Relaxed structures: InPS4

One point defect at a time was put into InPS4: In vacancy; S interstitial. The perfect cell has 30 atoms. Its lattice was held, and the atoms relaxed.

A neutral In vacancy in InPS4 (I-4), 30-atom cell, spin-polarized, relaxed in PBE (VASP):
29
Lattice="0 9.1436 0 -8.7731 4.5718 -2.9244 -2.9244 -4.5718 8.7731" pbc="T T T"
S -6.879 3.159 -1.505
S -4.439 5.683 -1.151
S -7.971 7.737 -1.152
P -3.107 6.881 -0.09
In -6.001 8.982 -0.019
P -8.864 6.788 0.444
S -1.656 5.799 0.948
S -4.34 7.706 1.356
S -4.561 3.275 1.515
S -10.121 7.988 1.533
S -7.445 5.982 1.624
S -7.147 1.23 1.756
S -1.225 0.604 2.41
In -2.854 4.606 2.804
P -5.72 2.232 2.854
In -8.746 4.344 3.125
S -10.04 1.914 3.319
S -1.346 -0.843 3.873
S -4.499 1.073 4.021
S -6.716 3.369 4.253
S -4.202 6.014 4.473
S -7.604 7.744 4.569
S -10.071 5.558 4.869
P -2.948 -1.901 5.486
In -6.03 0.129 5.781
P -8.737 6.71 5.953
S -3.954 -0.868 6.906
S -7.389 5.575 7.122
S -5.026 3.61 7.564

A neutral S interstitial in InPS4 (I-4), 30-atom cell, relaxed in PBE (VASP):
31
Lattice="0 9.1436 0 -8.7731 4.5718 -2.9244 -2.9244 -4.5718 8.7731" pbc="T T T"
S -7.404 12.329 -1.486
S -4.177 5.71 -1.389
S -7.659 7.914 -1.316
P -2.974 6.823 -0.131
In -0.148 0.052 0.03
P -8.813 6.883 0.041
In -5.901 9.165 -0.013
S -1.63 5.776 1.029
S -7.509 5.799 1.204
S -4.178 7.803 1.221
S -9.922 8.036 1.325
S -4.753 3.521 1.524
S -1.412 1.257 1.837
S -7.108 1.224 1.854
P -5.778 2.397 2.91
In -2.91 4.6 2.854
In -8.791 4.585 3.01
S -4.307 1.499 4.029
S -10.334 1.211 4.217
S -6.942 3.422 4.266
S -6.437 7.453 4.296
S -1.691 -1.273 4.553
S -8.335 8.186 4.584
S -4.125 5.688 4.798
S -10.282 5.468 4.852
In -5.477 0.075 5.756
P -2.827 -2.307 5.913
P -9.134 6.77 5.953
S -7.58 5.903 6.981
S -3.913 -1.186 7.243
S -4.791 3.452 7.384
